Crystal record: La2ZnGa (Pmm2)

La2ZnGa was derived from La2ZnIn (Pmm2) by replacing In by Ga.

How was it computed?
Our DFT code relaxed the cell in r2SCAN, with our DFT code's soft PAW datasets, plane waves to 500 eV, Gaussian smearing of 0.1 eV. A copy was also relaxed with the hybrid HSE06 (our DFT code).

Computing times, on virtual CPUs of a shared AMD EPYC server
Method | k-points | One run
r2SCAN (our DFT code) | 9×7×6 | 44 s on 1 CPU
r2SCAN+rVV10 (our DFT code) | 9×7×6 | 27 s on 1 CPU
HSE06 (our DFT code) | 7×6×5 | 77 s on 2 CPUs
One run is the wall time to compute the 4-atom cell from scratch, at fixed geometry with those k-points, plus any analysis of its bands, orbitals and charges, which differs between methods.

The plasma energy is the unscreened one, from the bands' slopes on the Fermi surface, which was sampled on a fine grid of its own, and not on the k-mesh. It is not the plasmon's energy, which is shifted by transitions between bands. Among metals that have been measured, Drude fits to optical data mostly come within 10% of such values for simple and noble metals. They are up to about 40% lower for transition metals and their compounds, and lower still for strongly correlated ones. The mean over directions is a root mean square. The product ρλ of resistivity and mean free path follows from the Fermi surface alone, which was sampled on a fine grid of its own, and not on the k-mesh. It assumes one mean free path λ for all electrons, and gives neither ρ nor λ by itself. The smaller it is, the less resistivity a thin film's or wire's surfaces add. As a guide to real films it is rough: among metals that have been measured, fits to resistivity against thickness match it for some, and are larger for most, at times tenfold. The mean over directions is a harmonic one. HSE06 tends to make a metal's bands too wide and its moments too large, so a GGA is often nearer to measurement.

Where are the atoms?
The crystal is orthorhombic (Pmm2). Its primitive cell in extended XYZ format, in Å:
4
Lattice="3.8261 0 0 0 5.0178 0 0 0 5.3794" pbc="T T T"
Zn 1.913 0 3.002
Ga 1.913 2.509 4.899
La 0 0 0.157
La 0 2.509 2.342

What does the calculation predict?
Property | Method and value
Formation energy (eV/atom) | r2SCAN gives −0.487, HSE06 gives −0.495
Volume per atom (Å³) | r2SCAN gives 25.82, HSE06 gives 26.88
Drude plasma energy (mean over directions), in eV | r2SCAN gives 2.77
Resistivity times mean free path, ρλ (mean over directions), in 10⁻¹⁶ Ω m² | r2SCAN gives 20.9

It has no band gap in r2SCAN. It has none in HSE06 either. MS0 in the program VASP has no result, as its relaxation didn't settle in 14 steps.

What is known of its stability?
At 0 K, HSE06 finds no imaginary vibration at the zone centre, though the machine-learned potential PET-MAD-S 1.6 finds a vibration that is very soft or unstable.